Relaxed structures: Ba2SrPd4Sn3

One point defect at a time was put into Ba2SrPd4Sn3: Pd vacancy (site 2 of 3); Sn vacancy (5-fold site). The perfect cell has 30 atoms. Its lattice was held, and the atoms relaxed.

Ba2SrPd4Sn3 (P-4m2), relaxed in r2SCAN:
{"group": "P-4m2", "cell": {"a": 4.804, "c": 11.241}, "sites": [["Ba", "2g", 0, 0.5, 0.732], ["Pd", "1c", 0.5, 0.5, 0.5], ["Pd", "1d", 0, 0, 0.5], ["Pd", "2g", 0, 0.5, 0.1498], ["Sn", "1b", 0.5, 0.5, 0], ["Sn", "2g", 0, 0.5, 0.3893], ["Sr", "1a", 0, 0, 0]]}

A neutral Pd vacancy (site 2 of 3) in Ba2SrPd4Sn3 (P-4m2), 30-atom cell, relaxed in r2SCAN:
{"group": "C222", "cell": {"a": 6.793, "b": 20.38, "c": 11.241}, "sites": [["Ba", "4k", 0.25, 0.25, 0.7363], ["Ba", "8l", 0.247, 0.0805, 0.2734], ["Pd", "2c", 0, 0.5, 0.5], ["Pd", "4h", 0, 0.1703, 0.5], ["Pd", "4h", 0, 0.326, 0.5], ["Pd", "4k", 0.25, 0.25, 0.1418], ["Pd", "8l", 0.2472, 0.0821, 0.8429], ["Sn", "2b", 0, 0.5, 0], ["Sn", "4g", 0, 0.1664, 0], ["Sn", "4k", 0.25, 0.25, 0.3792], ["Sn", "8l", 0.2479, 0.4139, 0.6016], ["Sr", "2a", 0, 0, 0], ["Sr", "4g", 0, 0.3359, 0]]}

A neutral Pd vacancy (site 2 of 3) in Ba2SrPd4Sn3 (P-4m2), 30-atom cell, relaxed in PBEsol:
{"group": "C222", "cell": {"a": 6.709, "b": 20.126, "c": 11.125}, "sites": [["Ba", "4k", 0.25, 0.25, 0.7358], ["Ba", "8l", 0.249, 0.4191, 0.2717], ["Pd", "2c", 0, 0.5, 0.5], ["Pd", "4h", 0, 0.1714, 0.5], ["Pd", "4h", 0, 0.328, 0.5], ["Pd", "4k", 0.25, 0.25, 0.141], ["Pd", "8l", 0.2469, 0.082, 0.8442], ["Sn", "2b", 0, 0.5, 0], ["Sn", "4g", 0, 0.1662, 0], ["Sn", "4k", 0.25, 0.25, 0.3784], ["Sn", "8l", 0.2453, 0.0844, 0.6021], ["Sr", "2a", 0, 0, 0], ["Sr", "4g", 0, 0.3357, 0]]}

A neutral Sn vacancy (5-fold site) in Ba2SrPd4Sn3 (P-4m2), 30-atom cell, relaxed in r2SCAN:
29
Lattice="4.8036 4.8036 0 9.6073 -4.8036 0 0 0 -11.2412" pbc="T T T"
Sr 9.617 0.045 -11.19
Sr 4.794 4.758 -11.19
Pd 2.427 -0.043 -9.533
Pd 7.18 0.043 -9.533
Pd 12.009 0 -9.44
Ba 9.607 -2.402 -8.225
Ba 4.762 2.434 -8.177
Ba 9.649 2.37 -8.177
Sn 2.411 -0.006 -6.839
Sn 7.196 0.006 -6.839
Sn 12.009 0 -6.714
Pd 9.627 -4.511 -5.599
Pd 7.455 -2.374 -5.593
Pd 11.76 -2.43 -5.593
Pd 9.588 -0.293 -5.599
Pd 4.804 0 -5.593
Pd 7.205 2.402 -5.603
Sn 9.711 2.303 -4.519
Sn 4.7 2.501 -4.519
Ba 7.304 -0.084 -3.099
Ba 12.009 0 -3.075
Ba 2.304 0.084 -3.099
Pd 4.813 2.444 -1.807
Pd 9.598 2.359 -1.807
Pd 9.607 -2.402 -1.43
Sn 7.177 -2.385 -0.052
Sr 4.804 0 -0.071
Sn 2.43 2.385 -0.052
Sn 7.205 2.402 -0.058

A neutral Sn vacancy (5-fold site) in Ba2SrPd4Sn3 (P-4m2), 30-atom cell, relaxed in PBEsol:
29
Lattice="4.7437 4.7437 0 9.4874 -4.7437 0 0 0 -11.1251" pbc="T T T"
Sr 9.494 0.025 -11.091
Sr 4.738 4.719 -11.091
Pd 2.397 -0.02 -9.449
Pd 7.09 0.02 -9.449
Pd 11.859 0 -9.36
Ba 9.487 -2.372 -8.146
Ba 9.531 2.346 -8.097
Ba 4.701 2.397 -8.097
Sn 2.356 0 -6.773
Sn 7.132 0 -6.773
Sn 11.859 0 -6.65
Pd 9.491 -4.345 -5.485
Pd 11.58 -2.396 -5.494
Pd 7.395 -2.348 -5.494
Pd 9.484 -0.398 -5.485
Pd 4.744 0 -5.533
Pd 7.116 2.372 -5.545
Sn 9.599 2.234 -4.482
Sn 4.632 2.51 -4.482
Ba 7.195 -0.08 -3.067
Ba 2.293 0.08 -3.067
Ba 11.859 0 -3.028
Pd 9.483 2.323 -1.782
Pd 4.748 2.421 -1.782
Pd 9.487 -2.372 -1.509
Sr 4.744 0 -0.082
Sn 7.116 2.372 -0.053
Sn 7.09 -2.36 -0.048
Sn 2.398 2.36 -0.048
